Crystal record: Cs2KCr3Te6 (C2/m)

This crystal was derived from CsCrTe2 (R-3m) by replacing 33.3% of the Cs by K in an ordered pattern.

How was it computed?
Structure relaxed by r2SCAN in the program VASP. Also run on that structure: the hybrid HSE06 (VASP). Relaxed separately: PBEsol (VASP).

Computing times, on virtual CPUs of a shared Intel Xeon server
Method | k-points | One run
r2SCAN (VASP) | 4×4×3 | not given
PBEsol (VASP) | 4×4×3 | not given
r2SCAN+rVV10 (VASP) | 4×4×3 | not given
rMS-RPBEl (VASP) | 4×4×3 | not given
B3LYP (VASP) | 3×3×2 | not given
HSE06 (VASP) | 3×3×2 | not given
PBEsol+DMFT (w2dynamics) | 6×6×4 | 16 min on 16 CPUs
One run is the wall time to compute the 12-atom cell from scratch, at fixed geometry with those k-points, plus any analysis of its bands, orbitals and charges, which differs between methods. DMFT's k-points and times are for primitive cells, which can have fewer atoms, and one run covers its bands and all the iterations of its loop.

Spin-orbit coupling is left out of the properties listed below, though the crystal holds Te. The spins were started parallel, and another order may lie lower.

Where are the atoms?
The crystal is monoclinic (C2/m). Its primitive cell in POSCAR format:
Cs2KCr3Te6
1.0
0 7.2663 -0.0001
-6.2917 -3.6331 0
0 -2.4222 8.4165
Cr Te K Cs
3 6 1 2
Direct
0.8329 0.6658 0.5
0.1671 0.3342 0.5
0.5 0 0.5
0.2171 0 0.6696
0.5622 0.6726 0.669
0.8896 0.3274 0.669
0.1104 0.6726 0.331
0.4378 0.3274 0.331
0.7829 0 0.3304
0 0 0
0.333 0.6661 0
0.667 0.3339 0

What does the calculation predict?
Band gap (eV): r2SCAN gives 0.52, HSE06 gives 0.74, PBEsol gives 0.47
Formation energy (eV/atom): r2SCAN gives −0.785, PBEsol gives −0.484
Spin moment per atom (μB): r2SCAN gives 0.75, HSE06 gives 0.75, PBEsol gives 0.75
Volume per atom (Å³): r2SCAN gives 32.06, PBEsol gives 30.30

In r2SCAN the valence edge is mainly Te p; the conduction edge is mainly Cr d. The hybrid B3LYP in the program VASP disagrees on the band gap, giving 1.25 eV. PBEsol+SOC in the program VASP disagrees on the band gap, giving 0.11 eV. Dynamical mean-field theory (PBEsol+DMFT in w2dynamics; U = 4.5 eV and J = 0.7 eV on Cr d; a static U of 2 eV on Te p) describes the paramagnet at 600 K. Such results depend on U and J, and a gap is typically 0.6 eV off. The paramagnet is an insulator, whose states are 9% Cr d just below the gap and 43% just above. It has a gap of about 0.6 eV and unscreened d moments of up to 3.5 μB.

What is known of its stability?
At 0 K, the machine-learned potential MACE-MPA-0 finds no imaginary vibration at the zone centre. Its r2SCAN energy of mixing from CsCrTe2 and KCrTe2 in the R-3m structure is +10 meV/atom.